Relaxed structures: PbCd4S5

Films of PbCd4S5 with (010) faces were cut to different thicknesses. Each has the bulk's composition, and bare surfaces. Indices refer to the conventional cell of the ordered crystal (C2/m). On the cubic axes of the simpler crystal in which Cd and Pb aren't told apart, (010) is of the type {110}. The in-plane lattice was held at the bulk's, and all atoms relaxed.

PbCd4S5 (C2/m), relaxed in WC (SIESTA):
{"group": "C2/m", "cell": {"a": 12.907, "b": 3.91, "c": 9.552, "beta": 119.61}, "sites": [["Cd", "4i", 0.0948, 0.5, 0.3988], ["Cd", "4i", 0.2025, 0, 0.7918], ["Pb", "2a", 0, 0, 0], ["S", "2c", 0, 0, 0.5], ["S", "4i", 0.1093, 0.5, 0.8883], ["S", "4i", 0.2078, 0, 0.3154]]}

The (010) surface of PbCd4S5 (C2/m), 3.9 Å film, relaxed in r2SCAN (our DFT code):
20
Lattice="11.7619 -0.0014 0 -2.6134 9.2778 0 0 0 14.9464" pbc="T T F"
Pb 4.574 4.638 6.001
S 7.545 3.603 6.136
S 1.604 5.673 6.136
S 5.881 -0.001 6.348
S 0.561 1.586 6.886
S 8.587 7.69 6.886
Cd 9.835 2.653 7.177
Cd -0.686 6.623 7.177
Cd 3.381 0.815 7.253
Cd 5.768 8.461 7.253
Cd 1.193 3.823 7.694
Cd 7.955 5.453 7.694
Cd 6.502 1.984 7.77
Cd 2.647 7.293 7.77
S 4.013 3.052 8.061
S 5.135 6.225 8.061
S -1.307 4.639 8.599
S 8.792 1.034 8.811
S 0.357 8.243 8.811
Pb 0 0 8.945

The (010) surface of PbCd4S5 (C2/m), 3.9 Å film, relaxed in PBEsol (our DFT code):
20
Lattice="11.6189 -0.0001 0 -2.5806 9.1666 0 0 0 14.9464" pbc="T T F"
Pb 4.519 4.583 5.997
S 7.441 3.54 6.114
S 1.597 5.627 6.114
S 5.809 0 6.392
S 0.563 1.543 6.868
S 8.475 7.623 6.868
Cd 9.72 2.602 7.152
Cd -0.682 6.565 7.152
Cd 3.344 0.805 7.301
Cd 5.694 8.362 7.301
Cd 1.175 3.779 7.645
Cd 7.863 5.388 7.645
Cd 6.418 1.981 7.794
Cd 2.621 7.185 7.794
S 3.956 3.04 8.079
S 5.082 6.127 8.079
S -1.29 4.583 8.555
S 8.697 1.044 8.833
S 0.341 8.123 8.833
Pb 0 0 8.95

The (010) surface of PbCd4S5 (C2/m), 3.9 Å film, relaxed in WC (SIESTA):
20
Lattice="11.6584 -0.0095 0 -2.5968 9.1964 0 0 0 14.9464" pbc="T T F"
Pb 4.531 4.593 5.985
S 7.458 3.547 6.101
S 1.604 5.64 6.101
S 5.829 -0.005 6.355
S 0.575 1.555 6.839
S 8.487 7.632 6.839
Cd 9.75 2.614 7.16
Cd -0.688 6.573 7.16
Cd 3.332 0.801 7.274
Cd 5.729 8.386 7.274
Cd 1.199 3.793 7.673
Cd 7.863 5.394 7.673
Cd 6.439 1.97 7.786
Cd 2.622 7.217 7.786
S 3.956 3.039 8.107
S 5.106 6.148 8.107
S -1.298 4.598 8.592
S 8.731 1.037 8.845
S 0.33 8.15 8.845
Pb 0 0 8.961

The (010) surface of PbCd4S5 (C2/m), 5.8 Å film, relaxed in r2SCAN (our DFT code):
30
Lattice="11.7619 -0.0014 0 -2.6134 9.2778 0 0 0 16.8928" pbc="T T F"
Pb 4.574 4.638 6.417
S 0.761 2.059 6.467
S 7.415 3.556 6.527
S 1.734 5.72 6.527
S 8.388 7.218 6.467
S 5.881 -0.001 6.58
Cd 3.257 0.917 6.697
Cd 9.895 2.776 6.66
Cd -0.746 6.5 6.66
Cd 5.891 8.36 6.697
Pb 0 0 8.446
S 9.099 0.902 8.446
Cd 6.588 1.827 8.446
S 3.964 2.879 8.446
Cd 1.277 3.858 8.446
S -1.307 4.639 8.446
Cd 7.872 5.418 8.446
S 5.185 6.398 8.446
Cd 2.561 7.449 8.446
S 0.049 8.374 8.446
Cd 3.257 0.917 10.196
Cd 9.895 2.776 10.233
Cd -0.746 6.5 10.233
Cd 5.891 8.36 10.196
S 5.881 -0.001 10.313
S 0.761 2.059 10.426
S 7.415 3.556 10.365
S 1.734 5.72 10.365
S 8.388 7.218 10.426
Pb 4.574 4.638 10.476

The (010) surface of PbCd4S5 (C2/m), 5.8 Å film, relaxed in PBEsol (our DFT code):
30
Lattice="11.6189 -0.0001 0 -2.5806 9.1666 0 0 0 16.8928" pbc="T T F"
Pb 4.519 4.583 6.431
S 0.696 2.009 6.508
S 7.305 3.529 6.548
S 1.733 5.638 6.548
S 8.342 7.157 6.508
S 5.809 0 6.589
Cd 3.248 0.901 6.693
Cd 9.76 2.74 6.675
Cd -0.722 6.427 6.675
Cd 5.791 8.266 6.693
Pb 0 0 8.446
S 9 0.889 8.446
Cd 6.492 1.808 8.446
S 3.904 2.824 8.446
Cd 1.259 3.796 8.446
S -1.29 4.583 8.446
Cd 7.779 5.37 8.446
S 5.135 6.343 8.446
Cd 2.547 7.358 8.446
S 0.038 8.278 8.446
Cd 3.248 0.901 10.2
Cd 9.76 2.74 10.218
Cd -0.722 6.427 10.218
Cd 5.791 8.266 10.2
S 5.809 0 10.304
S 7.305 3.529 10.344
S 1.733 5.638 10.344
S 0.696 2.009 10.385
S 8.342 7.157 10.385
Pb 4.519 4.583 10.462

The (010) surface of PbCd4S5 (C2/m), 5.8 Å film, relaxed in WC (SIESTA):
30
Lattice="11.6584 -0.0095 0 -2.5968 9.1964 0 0 0 16.8928" pbc="T T F"
Pb 4.531 4.593 6.381
S 0.732 2.065 6.476
S 7.315 3.513 6.545
S 1.747 5.674 6.545
S 8.329 7.122 6.476
S 5.829 -0.005 6.573
Cd 3.233 0.913 6.687
Cd 9.798 2.737 6.666
Cd -0.736 6.45 6.666
Cd 5.828 8.274 6.687
Pb 0 0 8.446
S 9.004 0.897 8.446
Cd 6.492 1.79 8.446
S 3.917 2.83 8.446
Cd 1.272 3.819 8.446
S -1.298 4.598 8.446
Cd 7.79 5.368 8.446
S 5.145 6.357 8.446
Cd 2.57 7.396 8.446
S 0.057 8.29 8.446
Cd 3.233 0.913 10.206
Cd 9.798 2.737 10.227
Cd -0.736 6.45 10.227
Cd 5.828 8.274 10.206
S 5.829 -0.005 10.32
S 7.315 3.513 10.348
S 1.747 5.674 10.348
S 0.732 2.065 10.417
S 8.329 7.122 10.417
Pb 4.531 4.593 10.512

The (010) surface of PbCd4S5 (C2/m), 7.8 Å film, relaxed in r2SCAN (our DFT code):
40
Lattice="11.7619 -0.0014 0 -2.6134 9.2778 0 0 0 18.8393" pbc="T T F"
Pb 4.574 4.638 6.013
S 5.881 -0.001 6.262
S 7.487 3.482 6.348
S 1.661 5.794 6.348
S 0.478 2 6.513
S 8.671 7.276 6.513
Cd 3.463 0.777 6.869
Cd 9.86 2.78 6.901
Cd -0.711 6.497 6.901
Cd 5.686 8.499 6.869
S 3.914 2.948 7.96
Cd 1.293 3.901 8.025
Cd 7.855 5.376 8.025
S 5.235 6.329 7.96
Cd 6.507 1.821 8.067
Cd 2.642 7.455 8.067
Pb 0 0 8.344
S 9.024 0.866 8.609
S 0.125 8.411 8.609
S -1.307 4.639 8.743
S 5.881 -0.001 10.096
S 7.313 3.771 10.23
S 1.836 5.505 10.23
Pb 4.574 4.638 10.495
Cd 3.281 0.737 10.815
Cd 9.83 2.815 10.772
Cd -0.681 6.461 10.772
Cd 5.868 8.539 10.815
S 0.661 1.691 10.88
S 8.488 7.586 10.88
Cd 6.476 1.857 11.938
Cd 2.672 7.419 11.938
Cd 1.112 3.861 11.97
Cd 8.037 5.415 11.97
S 4.096 2.638 12.327
S 5.052 6.639 12.327
S 8.849 1.155 12.491
S 0.3 8.122 12.491
S -1.307 4.639 12.577
Pb 0 0 12.826

The (010) surface of PbCd4S5 (C2/m), 7.8 Å film, relaxed in PBEsol (our DFT code):
40
Lattice="11.6189 -0.0001 0 -2.5806 9.1666 0 0 0 18.8393" pbc="T T F"
Pb 4.519 4.583 6.076
S 5.809 0 6.316
S 7.393 3.448 6.36
S 1.645 5.718 6.36
S 0.523 1.959 6.548
S 8.515 7.207 6.548
Cd 3.36 0.774 6.884
Cd 9.755 2.741 6.92
Cd -0.717 6.426 6.92
Cd 5.678 8.392 6.884
S 3.872 2.898 8.024
S 5.166 6.269 8.024
Cd 6.42 1.803 8.079
Cd 1.285 3.859 8.054
Cd 7.753 5.307 8.054
Cd 2.618 7.364 8.079
Pb 0 0 8.39
S 8.913 0.882 8.637
S 0.125 8.285 8.637
S -1.29 4.583 8.728
S 5.809 0 10.111
S 7.225 3.702 10.202
S 1.813 5.465 10.202
Pb 4.519 4.583 10.449
Cd 3.234 0.724 10.785
S 0.647 1.685 10.816
Cd 9.718 2.781 10.76
Cd -0.68 6.386 10.76
S 8.391 7.481 10.816
Cd 5.804 8.442 10.785
Cd 6.383 1.843 11.919
Cd 2.655 7.324 11.919
Cd 1.159 3.809 11.955
Cd 7.879 5.357 11.955
S 3.996 2.624 12.291
S 5.042 6.543 12.291
S 8.745 1.135 12.479
S -1.29 4.583 12.524
S 0.293 8.031 12.479
Pb 0 0 12.763

The (010) surface of PbCd4S5 (C2/m), 7.8 Å film, relaxed in WC (SIESTA):
40
Lattice="11.6584 -0.0095 0 -2.5968 9.1964 0 0 0 18.8393" pbc="T T F"
Pb 4.531 4.593 6.114
S 5.829 -0.005 6.295
S 7.407 3.484 6.35
S 1.654 5.703 6.35
S 0.542 1.974 6.492
S 8.519 7.212 6.492
Cd 3.347 0.766 6.877
Cd 9.787 2.76 6.927
Cd -0.726 6.427 6.927
Cd 5.714 8.42 6.877
Cd 6.445 1.812 8.054
S 3.874 2.872 8.092
Cd 1.28 3.842 8.075
Cd 7.781 5.345 8.075
S 5.188 6.315 8.092
Cd 2.616 7.375 8.054
Pb 0 0 8.353
S 8.944 0.902 8.644
S 0.118 8.285 8.644
S -1.298 4.598 8.743
S 5.829 -0.005 10.096
S 7.245 3.682 10.195
S 1.816 5.505 10.195
Pb 4.531 4.593 10.486
S 0.657 1.722 10.748
S 8.405 7.465 10.748
Cd 3.251 0.751 10.764
Cd 9.744 2.772 10.786
Cd -0.682 6.415 10.786
Cd 5.811 8.436 10.764
Cd 6.402 1.824 11.912
Cd 2.66 7.363 11.912
Cd 1.183 3.827 11.963
Cd 7.878 5.36 11.963
S 3.989 2.619 12.347
S 5.073 6.568 12.347
S 8.782 1.1 12.489
S -1.298 4.598 12.544
S 0.28 8.087 12.489
Pb 0 0 12.725
